Relaxed structures: KMgF3

In KMgF3, a fraction x of the Mg atoms was replaced by Zn. Every composition used one cell of 10 atoms with 2 of these sites, and the atoms and the lattice relaxed.

K2MgZnF6 (Fm-3m), relaxed in r2SCAN+D3(BJ):
{"group": "Fm-3m", "cell": {"a": 7.994}, "sites": [["F", "24e", 0, 0, 0.2529], ["K", "8c", 0.25, 0.25, 0.25], ["Mg", "4b", 0, 0, 0.5], ["Zn", "4a", 0, 0, 0]]}

KZnF3 (Pm-3m), relaxed in r2SCAN+D3(BJ):
{"group": "Pm-3m", "cell": {"a": 4.032}, "sites": [["F", "3c", 0, 0.5, 0.5], ["K", "1a", 0, 0, 0], ["Zn", "1b", 0.5, 0.5, 0.5]]}
